Relaxed structures: Cs2Cd2SnTe4

A uniaxial stress strained Cs2Cd2SnTe4 along [100]. Positive strain is tensile. Indices refer to the conventional cell of the ordered crystal (C2/m). The atoms and the rest of the lattice relaxed, so that the only stress is the imposed one.

Cs2Cd2SnTe4 (C2/m), relaxed in LDA (SIESTA):
{"group": "C2/m", "cell": {"a": 16.693, "b": 4.582, "c": 8.568, "beta": 108.52}, "sites": [["Cd", "4i", 0.1704, 0.5, 0.9747], ["Cs", "4i", 0.1299, 0, 0.5646], ["Sn", "2a", 0, 0, 0], ["Te", "4i", 0.0099, 0.5, 0.7511], ["Te", "4i", 0.1995, 0, 0.183]]}

Cs2Cd2SnTe4 (C2/m), -1% uniaxial strain along [100], relaxed in r2SCAN (our DFT code):
{"group": "C2/m", "cell": {"a": 17.233, "b": 4.724, "c": 9.016, "beta": 108.34}, "sites": [["Cd", "4i", 0.1685, 0.5, 0.9755], ["Cs", "4i", 0.1286, 0, 0.5553], ["Sn", "2a", 0, 0, 0], ["Te", "4i", 0.0127, 0.5, 0.7619], ["Te", "4i", 0.2001, 0, 0.1722]]}

Cs2Cd2SnTe4 (C2/m), -1% uniaxial strain along [100], relaxed in PBEsol (our DFT code):
{"group": "C2/m", "cell": {"a": 16.865, "b": 4.655, "c": 8.831, "beta": 108.19}, "sites": [["Cd", "4i", 0.1682, 0.5, 0.9748], ["Cs", "4i", 0.129, 0, 0.5601], ["Sn", "2a", 0, 0, 0], ["Te", "4i", 0.0101, 0.5, 0.7579], ["Te", "4i", 0.1993, 0, 0.1753]]}

Cs2Cd2SnTe4 (C2/m), -1% uniaxial strain along [100], relaxed in LDA (SIESTA):
{"group": "C2/m", "cell": {"a": 16.53, "b": 4.593, "c": 8.574, "beta": 108.22}, "sites": [["Cd", "4i", 0.17, 0.5, 0.9759], ["Cs", "4i", 0.13, 0, 0.5655], ["Sn", "2a", 0, 0, 0], ["Te", "4i", 0.0089, 0.5, 0.7512], ["Te", "4i", 0.1996, 0, 0.1835]]}

Cs2Cd2SnTe4 (C2/m), -2% uniaxial strain along [100], relaxed in r2SCAN (our DFT code):
{"group": "C2/m", "cell": {"a": 17.059, "b": 4.735, "c": 9.023, "beta": 108.1}, "sites": [["Cd", "4i", 0.1682, 0.5, 0.9766], ["Cs", "4i", 0.1289, 0, 0.5562], ["Sn", "2a", 0, 0, 0], ["Te", "4i", 0.0118, 0.5, 0.762], ["Te", "4i", 0.2001, 0, 0.1727]]}

Cs2Cd2SnTe4 (C2/m), -2% uniaxial strain along [100], relaxed in PBEsol (our DFT code):
{"group": "C2/m", "cell": {"a": 16.695, "b": 4.666, "c": 8.836, "beta": 107.91}, "sites": [["Cd", "4i", 0.1679, 0.5, 0.9762], ["Cs", "4i", 0.1293, 0, 0.561], ["Sn", "2a", 0, 0, 0], ["Te", "4i", 0.0092, 0.5, 0.7581], ["Te", "4i", 0.1995, 0, 0.1759]]}

Cs2Cd2SnTe4 (C2/m), -2% uniaxial strain along [100], relaxed in LDA (SIESTA):
{"group": "C2/m", "cell": {"a": 16.363, "b": 4.606, "c": 8.581, "beta": 107.94}, "sites": [["Cd", "4i", 0.1695, 0.5, 0.9774], ["Cs", "4i", 0.13, 0, 0.5662], ["Sn", "2a", 0, 0, 0], ["Te", "4i", 0.0078, 0.5, 0.7515], ["Te", "4i", 0.2, 0, 0.1842]]}

Cs2Cd2SnTe4 (C2/m), -3% uniaxial strain along [100], relaxed in r2SCAN (our DFT code):
{"group": "C2/m", "cell": {"a": 16.885, "b": 4.746, "c": 9.029, "beta": 107.84}, "sites": [["Cd", "4i", 0.168, 0.5, 0.978], ["Cs", "4i", 0.1292, 0, 0.557], ["Sn", "2a", 0, 0, 0], ["Te", "4i", 0.011, 0.5, 0.7622], ["Te", "4i", 0.2002, 0, 0.1732]]}

Cs2Cd2SnTe4 (C2/m), -3% uniaxial strain along [100], relaxed in PBEsol (our DFT code):
{"group": "C2/m", "cell": {"a": 16.525, "b": 4.677, "c": 8.84, "beta": 107.62}, "sites": [["Cd", "4i", 0.1676, 0.5, 0.9778], ["Cs", "4i", 0.1295, 0, 0.5618], ["Sn", "2a", 0, 0, 0], ["Te", "4i", 0.0084, 0.5, 0.7584], ["Te", "4i", 0.1997, 0, 0.1766]]}

Cs2Cd2SnTe4 (C2/m), -3% uniaxial strain along [100], relaxed in LDA (SIESTA):
{"group": "C2/m", "cell": {"a": 16.196, "b": 4.62, "c": 8.585, "beta": 107.65}, "sites": [["Cd", "4i", 0.1691, 0.5, 0.9792], ["Cs", "4i", 0.1301, 0, 0.5669], ["Sn", "2a", 0, 0, 0], ["Te", "4i", 0.0068, 0.5, 0.7519], ["Te", "4i", 0.2003, 0, 0.1849]]}

Cs2Cd2SnTe4 (C2/m), -3% uniaxial strain along [100], other dimensions held, relaxed in r2SCAN (our DFT code):
{"group": "C2/m", "cell": {"a": 16.885, "b": 4.715, "c": 8.982, "beta": 108.07}, "sites": [["Cd", "4i", 0.1681, 0.5, 0.9773], ["Cs", "4i", 0.1292, 0, 0.5569], ["Sn", "2a", 0, 0, 0], ["Te", "4i", 0.0108, 0.5, 0.7608], ["Te", "4i", 0.2004, 0, 0.1746]]}

Cs2Cd2SnTe4 (C2/m), -3% uniaxial strain along [100], other dimensions held, relaxed in PBEsol (our DFT code):
{"group": "C2/m", "cell": {"a": 16.525, "b": 4.646, "c": 8.799, "beta": 107.94}, "sites": [["Cd", "4i", 0.1679, 0.5, 0.977], ["Cs", "4i", 0.1295, 0, 0.5616], ["Sn", "2a", 0, 0, 0], ["Te", "4i", 0.0081, 0.5, 0.7569], ["Te", "4i", 0.1999, 0, 0.1782]]}

Cs2Cd2SnTe4 (C2/m), -3% uniaxial strain along [100], other dimensions held, relaxed in LDA (SIESTA):
{"group": "C2/m", "cell": {"a": 16.196, "b": 4.582, "c": 8.543, "beta": 108.0}, "sites": [["Cd", "4i", 0.1696, 0.5, 0.9785], ["Cs", "4i", 0.13, 0, 0.5667], ["Sn", "2a", 0, 0, 0], ["Te", "4i", 0.0067, 0.5, 0.7504], ["Te", "4i", 0.2004, 0, 0.1868]]}
